Relaxed structures: HfTiS2Se2

In HfTiS2Se2, one S atom in 12 (site 2 of 4) was replaced by N, As or Te. All runs used one cell of 36 atoms, in which the atoms and the lattice relaxed.

HfTiS2Se2 (P3m1), relaxed in r2SCAN+D3(BJ):
{"group": "P3m1", "cell": {"a": 3.591, "c": 23.832}, "sites": [["Hf", "1a", 0, 0, 0.5054], ["Hf", "1a", 0, 0, 0.9947], ["S", "1b", "1/3", "2/3", 0.5654], ["S", "1b", "1/3", "2/3", 0.8107], ["S", "1c", "2/3", "1/3", 0.1893], ["S", "1c", "2/3", "1/3", 0.9346], ["Se", "1b", "1/3", "2/3", 0.0636], ["Se", "1b", "1/3", "2/3", 0.3076], ["Se", "1c", "2/3", "1/3", 0.4364], ["Se", "1c", "2/3", "1/3", 0.6924], ["Ti", "1a", 0, 0, 0.2428], ["Ti", "1a", 0, 0, 0.7572]]}

HfTiS2Se2 (P3m1), relaxed in rVV10:
{"group": "P3m1", "cell": {"a": 3.631, "c": 23.88}, "sites": [["Hf", "1a", 0, 0, 0.0058], ["Hf", "1a", 0, 0, 0.4943], ["S", "1b", "1/3", "2/3", 0.0663], ["S", "1b", "1/3", "2/3", 0.8115], ["S", "1c", "2/3", "1/3", 0.1886], ["S", "1c", "2/3", "1/3", 0.4337], ["Se", "1b", "1/3", "2/3", 0.3086], ["Se", "1b", "1/3", "2/3", 0.5647], ["Se", "1c", "2/3", "1/3", 0.6914], ["Se", "1c", "2/3", "1/3", 0.9354], ["Ti", "1a", 0, 0, 0.2421], ["Ti", "1a", 0, 0, 0.7578]]}

N substituting for S (site 2 of 4) in HfTiS2Se2 (P3m1), 1 in 12, relaxed in r2SCAN+D3(BJ):
{"group": "P31m", "cell": {"a": 6.167, "c": 23.89}, "sites": [["Hf", "3c", 0, 0.6667, 0.0054], ["Hf", "3c", 0, 0.692, 0.4892], ["N", "1a", 0, 0, 0.4591], ["S", "1a", 0, 0, 0.189], ["S", "2b", "1/3", "2/3", 0.1892], ["S", "2b", "1/3", "2/3", 0.4318], ["S", "3c", 0, 0.3331, 0.811], ["S", "3c", 0, 0.3333, 0.0658], ["Se", "1a", 0, 0, 0.6914], ["Se", "1a", 0, 0, 0.936], ["Se", "2b", "1/3", "2/3", 0.6918], ["Se", "2b", "1/3", "2/3", 0.936], ["Se", "3c", 0, 0.332, 0.3084], ["Se", "3c", 0, 0.3462, 0.5625], ["Ti", "3c", 0, 0.6665, 0.7568], ["Ti", "3c", 0, 0.6666, 0.2432]]}

N substituting for S (site 2 of 4) in HfTiS2Se2 (P3m1), 1 in 12, relaxed in rVV10:
{"group": "P31m", "cell": {"a": 6.241, "c": 23.906}, "sites": [["Hf", "3c", 0, 0.6667, 0.0057], ["Hf", "3c", 0, 0.6921, 0.4889], ["N", "1a", 0, 0, 0.4584], ["S", "1a", 0, 0, 0.1886], ["S", "2b", "1/3", "2/3", 0.1888], ["S", "2b", "1/3", "2/3", 0.431], ["S", "3c", 0, 0.333, 0.8114], ["S", "3c", 0, 0.3333, 0.0667], ["Se", "1a", 0, 0, 0.6899], ["Se", "1a", 0, 0, 0.9349], ["Se", "2b", "1/3", "2/3", 0.6904], ["Se", "2b", "1/3", "2/3", 0.9349], ["Se", "3c", 0, 0.3316, 0.3098], ["Se", "3c", 0, 0.3457, 0.5636], ["Ti", "3c", 0, 0.6664, 0.757], ["Ti", "3c", 0, 0.6666, 0.2429]]}

As substituting for S (site 2 of 4) in HfTiS2Se2 (P3m1), 1 in 12, relaxed in r2SCAN+D3(BJ):
{"group": "P31m", "cell": {"a": 6.224, "c": 23.55}, "sites": [["As", "1a", 0, 0, 0.426], ["Hf", "3c", 0, 0.6667, 0.0057], ["Hf", "3c", 0, 0.6667, 0.4942], ["S", "1a", 0, 0, 0.1908], ["S", "2b", "1/3", "2/3", 0.1912], ["S", "2b", "1/3", "2/3", 0.4339], ["S", "3c", 0, 0.3333, 0.8095], ["S", "3c", 0, 0.3334, 0.0663], ["Se", "1a", 0, 0, 0.69], ["Se", "1a", 0, 0, 0.9359], ["Se", "2b", "1/3", "2/3", 0.69], ["Se", "2b", "1/3", "2/3", 0.9359], ["Se", "3c", 0, 0.3316, 0.3106], ["Se", "3c", 0, 0.333, 0.5648], ["Ti", "3c", 0, 0.6667, 0.7554], ["Ti", "3c", 0, 0.6671, 0.2451]]}

As substituting for S (site 2 of 4) in HfTiS2Se2 (P3m1), 1 in 12, relaxed in rVV10:
{"group": "P31m", "cell": {"a": 6.295, "c": 23.681}, "sites": [["As", "1a", 0, 0, 0.5749], ["Hf", "3c", 0, 0.6667, 0.9941], ["Hf", "3c", 0, 0.667, 0.5055], ["S", "1a", 0, 0, 0.8105], ["S", "2b", "1/3", "2/3", 0.5662], ["S", "2b", "1/3", "2/3", 0.8101], ["S", "3c", 0, "1/3", 0.1895], ["S", "3c", 0, 0.3334, 0.9332], ["Se", "1a", 0, 0, 0.065], ["Se", "1a", 0, 0, 0.3103], ["Se", "2b", "1/3", "2/3", 0.065], ["Se", "2b", "1/3", "2/3", 0.3103], ["Se", "3c", 0, 0.3317, 0.6893], ["Se", "3c", 0, 0.3332, 0.4338], ["Ti", "3c", 0, 0.6667, 0.2435], ["Ti", "3c", 0, 0.6672, 0.7564]]}

Te substituting for S (site 2 of 4) in HfTiS2Se2 (P3m1), 1 in 12, relaxed in r2SCAN+D3(BJ):
{"group": "P31m", "cell": {"a": 6.243, "c": 24.093}, "sites": [["Hf", "3c", 0, "1/3", 0.004], ["Hf", "3c", 0, 0.3399, 0.5012], ["S", "1a", 0, 0, 0.1858], ["S", "2b", "1/3", "2/3", 0.1856], ["S", "2b", "1/3", "2/3", 0.4415], ["S", "3c", 0, 0.6666, 0.8117], ["S", "3c", 0, 0.6667, 0.0631], ["Se", "1a", 0, 0, 0.6952], ["Se", "1a", 0, 0, 0.936], ["Se", "2b", "1/3", "2/3", 0.6951], ["Se", "2b", "1/3", "2/3", 0.936], ["Se", "3c", 0, 0.6645, 0.3023], ["Se", "3c", 0, 0.6711, 0.5686], ["Te", "1a", 0, 0, 0.4223], ["Ti", "3c", 0, 0.3333, 0.2383], ["Ti", "3c", 0, 0.3333, 0.759]]}

Te substituting for S (site 2 of 4) in HfTiS2Se2 (P3m1), 1 in 12, relaxed in rVV10:
{"group": "P31m", "cell": {"a": 6.312, "c": 24.161}, "sites": [["Hf", "3c", 0, 0.66, 0.501], ["Hf", "3c", 0, "2/3", 0.0043], ["S", "1a", 0, 0, 0.185], ["S", "2b", "1/3", "2/3", 0.1848], ["S", "2b", "1/3", "2/3", 0.4406], ["S", "3c", 0, 0.3333, 0.0639], ["S", "3c", 0, 0.3334, 0.8125], ["Se", "1a", 0, 0, 0.6944], ["Se", "1a", 0, 0, 0.935], ["Se", "2b", "1/3", "2/3", 0.6943], ["Se", "2b", "1/3", "2/3", 0.935], ["Se", "3c", 0, 0.329, 0.5697], ["Se", "3c", 0, 0.3361, 0.3031], ["Te", "1a", 0, 0, 0.421], ["Ti", "3c", 0, 0.6667, 0.7598], ["Ti", "3c", 0, 0.6669, 0.2375]]}
